Relaxed structures: CoPt3Ni4

The amount of Mn in CoPt3Ni4 was varied, by putting it in place of one Pt atom (site 2 of 2) in cells of 32 and 16 atoms. In each cell the atoms and the lattice relaxed.

Mn substituting for Pt (site 2 of 2) in CoPt3Ni4 (P4/mmm), 8.33% Mn, spin-polarized, relaxed in PBEsol:
{"group": "I4mm", "cell": {"a": 5.268, "c": 28.191}, "sites": [["Co", "2a", 0, 0, 0.001], ["Co", "2a", 0, 0, 0.4995], ["Co", "4b", 0, 0.5, 0.0004], ["Mn", "2a", 0, 0, 0.1206], ["Ni", "8c", 0.2478, 0.2478, 0.1848], ["Ni", "8c", 0.2492, 0.2492, 0.3144], ["Ni", "8c", 0.2493, 0.2493, 0.9449], ["Ni", "8c", 0.2499, 0.2499, 0.0559], ["Pt", "2a", 0, 0, 0.2493], ["Pt", "2a", 0, 0, 0.3791], ["Pt", "2a", 0, 0, 0.6211], ["Pt", "2a", 0, 0, 0.7508], ["Pt", "2a", 0, 0, 0.8791], ["Pt", "4b", 0, 0.5, 0.1207], ["Pt", "4b", 0, 0.5, 0.2495], ["Pt", "4b", 0, 0.5, 0.3793]]}

Mn substituting for Pt (site 2 of 2) in CoPt3Ni4 (P4/mmm), 16.7% Mn, spin-polarized, relaxed in r2SCAN:
16
Lattice="-2.6521 2.6521 0 -2.6521 -2.6521 0 2.6521 0 14.1476" pbc="T T T"
Co -2.652 0 0.011
Co 0 0 0.009
Ni -1.326 -1.326 1.572
Ni -1.326 1.326 1.572
Pt -2.652 0 3.413
Mn 0 0 3.41
Ni -1.326 -1.326 5.23
Ni -1.326 1.326 5.23
Pt -2.652 0 7.057
Pt 0 0 7.096
Ni -1.326 -1.326 8.9
Ni -1.326 1.326 8.9
Pt -2.652 0 10.731
Pt 0 0 10.719
Ni -1.326 -1.326 12.591
Ni -1.326 1.326 12.591

Mn substituting for Pt (site 2 of 2) in CoPt3Ni4 (P4/mmm), 16.7% Mn, spin-polarized, relaxed in PBEsol:
16
Lattice="-2.6237 2.6237 0 -2.6237 -2.6237 0 2.6237 0 14.1124" pbc="T T T"
Co -2.624 0 0.024
Co 0 0 0.014
Ni -1.312 -1.312 1.593
Ni -1.312 1.312 1.593
Pt -2.624 0 3.408
Mn 0 0 3.409
Ni -1.312 -1.312 5.2
Ni -1.312 1.312 5.2
Pt -2.624 0 7.023
Pt 0 0 7.062
Ni -1.312 -1.312 8.869
Ni -1.312 1.312 8.869
Pt -2.624 0 10.711
Pt 0 0 10.689
Ni -1.312 -1.312 12.56
Ni -1.312 1.312 12.56
